Relaxed structures: TiCoAgAl

One point defect at a time was put into TiCoAgAl: Co vacancy; Ag vacancy; Al-on-Ag antisite. The perfect cell has 32 atoms. Its lattice was held, and the atoms relaxed.

TiCoAgAl (P4mm), relaxed in r2SCAN:
{"group": "P4mm", "cell": {"a": 2.849, "c": 7.017}, "sites": [["Ag", "1a", 0, 0, 0.4835], ["Al", "1b", 0.5, 0.5, 0.213], ["Co", "1a", 0, 0, 0.0118], ["Ti", "1b", 0.5, 0.5, 0.7917]]}

A neutral Co vacancy in TiCoAgAl (P4mm), 32-atom cell, spin-polarized, relaxed in r2SCAN (doubtful):
{"group": "I4mm", "cell": {"a": 8.06, "c": 14.034}, "sites": [["Ag", "2a", 0, 0, 0.2551], ["Ag", "2a", 0, 0, 0.7561], ["Ag", "4b", 0, 0.5, 0.2608], ["Ag", "8c", 0.2465, 0.2465, 0.7594], ["Al", "8d", 0, 0.24, 0.9012], ["Al", "8d", 0, 0.249, 0.3912], ["Co", "2a", 0, 0, 0.4934], ["Co", "4b", 0, 0.5, 0.4893], ["Co", "8c", 0.2435, 0.2435, 0.4933], ["Ti", "8d", 0, 0.2451, 0.1044], ["Ti", "8d", 0, 0.2565, 0.6006]]}

A neutral Co vacancy in TiCoAgAl (P4mm), 32-atom cell, spin-polarized, relaxed in PBEsol:
{"group": "I4mm", "cell": {"a": 8.035, "c": 13.902}, "sites": [["Ag", "2a", 0, 0, 0.2461], ["Ag", "2a", 0, 0, 0.7597], ["Ag", "4b", 0, 0.5, 0.261], ["Ag", "8c", 0.2486, 0.2486, 0.7579], ["Al", "8d", 0, 0.2406, 0.8988], ["Al", "8d", 0, 0.2475, 0.3911], ["Co", "2a", 0, 0, 0.4936], ["Co", "4b", 0, 0.5, 0.4899], ["Co", "8c", 0.2458, 0.2458, 0.4959], ["Ti", "8d", 0, 0.2476, 0.6049], ["Ti", "8d", 0, 0.2577, 0.1025]]}

A neutral Ag vacancy in TiCoAgAl (P4mm), 32-atom cell, spin-polarized, relaxed in r2SCAN:
{"group": "I4mm", "cell": {"a": 8.06, "c": 14.034}, "sites": [["Ag", "2a", 0, 0, 0.7601], ["Ag", "4b", 0, 0.5, 0.2599], ["Ag", "8c", 0.2469, 0.2469, 0.2584], ["Al", "8d", 0, 0.2455, 0.3924], ["Al", "8d", 0, 0.2502, 0.8945], ["Co", "2a", 0, 0, 0.4971], ["Co", "2a", 0, 0, 0.9974], ["Co", "4b", 0, 0.5, 0.4935], ["Co", "8c", 0.2486, 0.2486, 0.4928], ["Ti", "8d", 0, 0.2489, 0.6046], ["Ti", "8d", 0, 0.2531, 0.1025]]}

A neutral Ag vacancy in TiCoAgAl (P4mm), 32-atom cell, spin-polarized, relaxed in PBEsol:
{"group": "I4mm", "cell": {"a": 8.035, "c": 13.902}, "sites": [["Ag", "2a", 0, 0, 0.7587], ["Ag", "4b", 0, 0.5, 0.2595], ["Ag", "8c", 0.247, 0.247, 0.2577], ["Al", "8d", 0, 0.2447, 0.3911], ["Al", "8d", 0, 0.2498, 0.8931], ["Co", "2a", 0, 0, 0.4992], ["Co", "2a", 0, 0, 0.9985], ["Co", "4b", 0, 0.5, 0.4943], ["Co", "8c", 0.249, 0.249, 0.4937], ["Ti", "8d", 0, 0.25, 0.6053], ["Ti", "8d", 0, 0.2519, 0.1036]]}

A neutral Al-on-Ag antisite in TiCoAgAl (P4mm), 32-atom cell, spin-polarized, relaxed in r2SCAN:
{"group": "I4mm", "cell": {"a": 8.06, "c": 14.034}, "sites": [["Ag", "2a", 0, 0, 0.7604], ["Ag", "4b", 0, 0.5, 0.2593], ["Ag", "8c", 0.2442, 0.2442, 0.2593], ["Al", "2a", 0, 0, 0.2479], ["Al", "8d", 0, 0.2488, 0.8941], ["Al", "8d", 0, 0.2509, 0.3955], ["Co", "2a", 0, 0, 0.4903], ["Co", "2a", 0, 0, 0.9979], ["Co", "4b", 0, 0.5, 0.4932], ["Co", "8c", 0.2493, 0.2493, 0.9925], ["Ti", "8d", 0, 0.244, 0.6058], ["Ti", "8d", 0, 0.2566, 0.1024]]}

A neutral Al-on-Ag antisite in TiCoAgAl (P4mm), 32-atom cell, spin-polarized, relaxed in PBEsol:
{"group": "I4mm", "cell": {"a": 8.035, "c": 13.902}, "sites": [["Ag", "2a", 0, 0, 0.7578], ["Ag", "4b", 0, 0.5, 0.2582], ["Ag", "8c", 0.2448, 0.2448, 0.2584], ["Al", "2a", 0, 0, 0.2463], ["Al", "8d", 0, 0.2493, 0.8923], ["Al", "8d", 0, 0.2496, 0.3941], ["Co", "2a", 0, 0, 0.4968], ["Co", "2a", 0, 0, 0.9964], ["Co", "4b", 0, 0.5, 0.4949], ["Co", "8c", 0.2499, 0.2499, 0.4946], ["Ti", "8d", 0, 0.2489, 0.6058], ["Ti", "8d", 0, 0.2521, 0.1038]]}
